Relaxed structures: WMoS2Te2

Biaxial strain was applied to WMoS2Te2 in the (0001) plane. Positive strain is tensile. The atoms and the rest of the lattice relaxed, so that the only stress is the imposed one.

WMoS2Te2 (P3m1), -1.5% biaxial strain in the (0001) plane, relaxed in PBE+D3(BJ) (VASP):
{"group": "P3m1", "cell": {"a": 3.27, "c": 13.033}, "sites": [["Mo", "1a", 0, 0, 0.7739], ["S", "1a", 0, 0, 0.1105], ["S", "1c", "2/3", "1/3", 0.8885], ["Te", "1a", 0, 0, 0.3753], ["Te", "1c", "2/3", "1/3", 0.6256], ["W", "1c", "2/3", "1/3", 0.2261]]}

WMoS2Te2 (P3m1), -0.75% biaxial strain in the (0001) plane, relaxed in PBE+D3(BJ) (VASP):
{"group": "P3m1", "cell": {"a": 3.295, "c": 12.994}, "sites": [["Mo", "1a", 0, 0, 0.774], ["S", "1a", 0, 0, 0.1108], ["S", "1c", "2/3", "1/3", 0.8883], ["Te", "1a", 0, 0, 0.3748], ["Te", "1c", "2/3", "1/3", 0.6261], ["W", "1c", "2/3", "1/3", 0.226]]}

WMoS2Te2 (P3m1), +0.75% biaxial strain in the (0001) plane, relaxed in PBE+D3(BJ) (VASP):
{"group": "P3m1", "cell": {"a": 3.345, "c": 12.92}, "sites": [["Mo", "1a", 0, 0, 0.7739], ["S", "1a", 0, 0, 0.1117], ["S", "1c", "2/3", "1/3", 0.8875], ["Te", "1a", 0, 0, 0.374], ["Te", "1c", "2/3", "1/3", 0.6268], ["W", "1c", "2/3", "1/3", 0.2261]]}

WMoS2Te2 (P3m1), +1.5% biaxial strain in the (0001) plane, relaxed in PBE+D3(BJ) (VASP):
{"group": "P3m1", "cell": {"a": 3.37, "c": 12.881}, "sites": [["Mo", "1a", 0, 0, 0.7739], ["S", "1a", 0, 0, 0.112], ["S", "1c", "2/3", "1/3", 0.8872], ["Te", "1a", 0, 0, 0.3737], ["Te", "1c", "2/3", "1/3", 0.6271], ["W", "1c", "2/3", "1/3", 0.2261]]}

WMoS2Te2 (P3m1), +1.5% biaxial strain in the (0001) plane, other dimensions held, relaxed in PBE+D3(BJ) (VASP):
{"group": "P3m1", "cell": {"a": 3.37, "c": 12.957}, "sites": [["Mo", "1a", 0, 0, 0.7737], ["S", "1a", 0, 0, 0.1128], ["S", "1c", "2/3", "1/3", 0.8865], ["Te", "1a", 0, 0, 0.3731], ["Te", "1c", "2/3", "1/3", 0.6276], ["W", "1c", "2/3", "1/3", 0.2263]]}
